Eu3HgSTe3 (R3m)

Eu3HgSTe3 was derived from Pb3HgSTe3 (R3m; itself made from PbTe by substitution) by replacing Pb by Eu.

How was it computed?
Structure relaxed by PBEsol in our DFT code. Also run on that structure: LDA+U (VASP; U = 6 eV on Eu f). Relaxed separately: the machine-learned potential MACE-MPA-0.

Computing times, on virtual CPUs of a shared AMD EPYC server
Method | k-points | One run
PBEsol (our DFT code) | 10×10×10 | 2.3 min on 4 CPUs
LDA+U (VASP) | 10×10×10 | not given
SCAN+rVV10 (VASP) | 10×10×10 | not given
HSEsol (our DFT code) | 6×6×6 | 4.4 min on 16 CPUs
HSE06 (our DFT code) | 6×6×6 | 4.4 min on 16 CPUs
MACE-MPA-0 | n/a | under 1 s on 1 CPU
One run is the wall time to compute the 8-atom cell from scratch, at fixed geometry with those k-points, plus any analysis of its bands, orbitals and charges, which differs between methods.

The formation energy's elemental references include the S8 molecule. PBEsol: Without U the 4f levels lie too near the Fermi level. LDA+U: An open 4f shell can settle in one of several states. The density of states is a broadened average over interpolated bands, and can be 20% or more from the value at the Fermi level itself. Bulk Eu3HgSTe3 was computed with parallel spins. At its relaxed geometry under PBEsol, the lower of two antiparallel starts ends about 30 meV per magnetic atom higher, and no other order was tried.

Where are the atoms?
data_Eu3HgSTe3
_symmetry_space_group_name_H-M 'R3m'
_symmetry_Int_Tables_number 160
_cell_length_a 4.336
_cell_length_b 4.336
_cell_length_c 43.203
_cell_angle_alpha 90
_cell_angle_beta 90
_cell_angle_gamma 120
loop_
_atom_site_label
_atom_site_fract_x
_atom_site_fract_y
_atom_site_fract_z
S1 0 0 0.5005
Te1 0 0 0.9973
Te2 0 0 0.7535
Te3 0 0 0.2488
Hg1 0 0 0.6227
Eu1 0 0 0.3752
Eu2 0 0 0.1317
Eu3 0 0 0.8702

What is known of its stability?
At 0 K, MACE-MPA-0 finds a vibration that is very soft or unstable.

What does the calculation predict?
Property | PBEsol | LDA+U | MACE-MPA-0
Formation energy (eV/atom) | −1.347 | n/a | −1.331
Spin moment per atom (μB) | 2.61 | 2.63 | n/a
Volume per atom (Å³) | 29.31 | n/a | 31.43
Density of states at E_F (states/eV per atom) | 1.85 | 0.11 | n/a

It has no band gap in PBEsol, and the states at the Fermi level are mainly Eu f.